Relaxed structures: Rh4Zn2SnSi

One point defect at a time was put into Rh4Zn2SnSi: Rh vacancy; C interstitial. The perfect cell has 32 atoms. Its lattice was held, and the atoms relaxed.

Rh4Zn2SnSi (P4/mmm), relaxed in r2SCAN+SOC:
{"group": "P4/mmm", "cell": {"a": 4.137, "c": 6.491}, "sites": [["Rh", "4i", 0, 0.5, 0.2277], ["Si", "1c", 0.5, 0.5, 0], ["Sn", "1b", 0, 0, 0.5], ["Zn", "1a", 0, 0, 0], ["Zn", "1d", 0.5, 0.5, 0.5]]}

A neutral Rh vacancy in Rh4Zn2SnSi (P4/mmm), 32-atom cell, relaxed in r2SCAN:
{"group": "Imm2", "cell": {"a": 8.271, "b": 8.271, "c": 12.996}, "sites": [["Rh", "2a", 0, 0, 0.125], ["Rh", "2a", 0, 0, 0.3563], ["Rh", "2a", 0, 0, 0.6497], ["Rh", "2a", 0, 0, 0.871], ["Rh", "2b", 0, 0.5, 0.1297], ["Rh", "2b", 0, 0.5, 0.6379], ["Rh", "2b", 0, 0.5, 0.865], ["Rh", "8e", 0.2446, 0.2484, 0.3638], ["Rh", "8e", 0.2486, 0.2473, 0.6373], ["Si", "4d", 0, 0.2437, 0.2439], ["Si", "4d", 0, 0.2486, 0.7536], ["Sn", "4c", 0.2382, 0.5, 0.4965], ["Sn", "4c", 0.2402, 0, 0.5005], ["Zn", "4c", 0.2301, 0.5, 0.2581], ["Zn", "4c", 0.2497, 0, 0.2475], ["Zn", "4d", 0, 0.2476, 0.5004], ["Zn", "4d", 0, 0.2518, 0.9982]]}

A neutral Rh vacancy in Rh4Zn2SnSi (P4/mmm), 32-atom cell, relaxed in PBEsol:
{"group": "Imm2", "cell": {"a": 8.229, "b": 8.229, "c": 12.991}, "sites": [["Rh", "2a", 0, 0, 0.1302], ["Rh", "2a", 0, 0, 0.6377], ["Rh", "2a", 0, 0, 0.8644], ["Rh", "2b", 0, 0.5, 0.1255], ["Rh", "2b", 0, 0.5, 0.3573], ["Rh", "2b", 0, 0.5, 0.6486], ["Rh", "2b", 0, 0.5, 0.8699], ["Rh", "8e", 0.2451, 0.252, 0.3638], ["Rh", "8e", 0.2488, 0.2528, 0.6374], ["Si", "4d", 0, 0.2514, 0.7533], ["Si", "4d", 0, 0.2555, 0.2445], ["Sn", "4c", 0.2384, 0, 0.4963], ["Sn", "4c", 0.2412, 0.5, 0.5006], ["Zn", "4c", 0.2303, 0, 0.2582], ["Zn", "4c", 0.2493, 0.5, 0.2474], ["Zn", "4d", 0, 0.2485, 0.9983], ["Zn", "4d", 0, 0.2522, 0.5003]]}

A neutral Rh vacancy in Rh4Zn2SnSi (P4/mmm), 32-atom cell, relaxed in r2SCAN+SOC:
{"group": "Imm2", "cell": {"a": 8.275, "b": 8.275, "c": 12.983}, "sites": [["Rh", "2a", 0, 0, 0.1295], ["Rh", "2a", 0, 0, 0.638], ["Rh", "2a", 0, 0, 0.8651], ["Rh", "2b", 0, 0.5, 0.1247], ["Rh", "2b", 0, 0.5, 0.3561], ["Rh", "2b", 0, 0.5, 0.6499], ["Rh", "2b", 0, 0.5, 0.8713], ["Rh", "8e", 0.2446, 0.2516, 0.3639], ["Rh", "8e", 0.2486, 0.2527, 0.6372], ["Si", "4d", 0, 0.2514, 0.7537], ["Si", "4d", 0, 0.2562, 0.2438], ["Sn", "4c", 0.238, 0, 0.4964], ["Sn", "4c", 0.2399, 0.5, 0.5006], ["Zn", "4c", 0.2301, 0, 0.2581], ["Zn", "4c", 0.2496, 0.5, 0.2474], ["Zn", "4d", 0, 0.2481, 0.9982], ["Zn", "4d", 0, 0.2524, 0.5004]]}

A neutral C interstitial in Rh4Zn2SnSi (P4/mmm), 32-atom cell, relaxed in r2SCAN:
{"group": "I4mm", "cell": {"a": 8.271, "c": 12.996}, "sites": [["C", "2a", 0, 0, 0.3483], ["Rh", "8d", 0, 0.2498, 0.6389], ["Rh", "8d", 0, 0.2502, 0.8648], ["Rh", "8d", 0, 0.2545, 0.3663], ["Rh", "8d", 0, 0.2566, 0.1305], ["Si", "2a", 0, 0, 0.2086], ["Si", "2a", 0, 0, 0.7518], ["Si", "4b", 0, 0.5, 0.2499], ["Sn", "8c", 0.2484, 0.2484, 0.5009], ["Zn", "2a", 0, 0, 0.5112], ["Zn", "2a", 0, 0, 0.995], ["Zn", "4b", 0, 0.5, 0.4974], ["Zn", "8c", 0.2477, 0.2477, 0.2494]]}

A neutral C interstitial in Rh4Zn2SnSi (P4/mmm), 32-atom cell, relaxed in PBEsol:
{"group": "I4mm", "cell": {"a": 8.229, "c": 12.991}, "sites": [["C", "2a", 0, 0, 0.3495], ["Rh", "8d", 0, 0.2499, 0.6388], ["Rh", "8d", 0, 0.2503, 0.8645], ["Rh", "8d", 0, 0.2539, 0.3663], ["Rh", "8d", 0, 0.2572, 0.1306], ["Si", "2a", 0, 0, 0.2092], ["Si", "2a", 0, 0, 0.7516], ["Si", "4b", 0, 0.5, 0.2499], ["Sn", "8c", 0.2486, 0.2486, 0.5009], ["Zn", "2a", 0, 0, 0.5114], ["Zn", "2a", 0, 0, 0.9952], ["Zn", "4b", 0, 0.5, 0.4973], ["Zn", "8c", 0.2473, 0.2473, 0.2494]]}

A neutral C interstitial in Rh4Zn2SnSi (P4/mmm), 32-atom cell, relaxed in r2SCAN+SOC:
{"group": "I4mm", "cell": {"a": 8.275, "c": 12.983}, "sites": [["C", "2a", 0, 0, 0.3483], ["Rh", "8d", 0, 0.2498, 0.639], ["Rh", "8d", 0, 0.2501, 0.865], ["Rh", "8d", 0, 0.2545, 0.3662], ["Rh", "8d", 0, 0.2566, 0.1304], ["Si", "2a", 0, 0, 0.2086], ["Si", "2a", 0, 0, 0.7519], ["Si", "4b", 0, 0.5, 0.2499], ["Sn", "8c", 0.2484, 0.2484, 0.5009], ["Zn", "2a", 0, 0, 0.5112], ["Zn", "2a", 0, 0, 0.995], ["Zn", "4b", 0, 0.5, 0.4974], ["Zn", "8c", 0.2477, 0.2477, 0.2494]]}
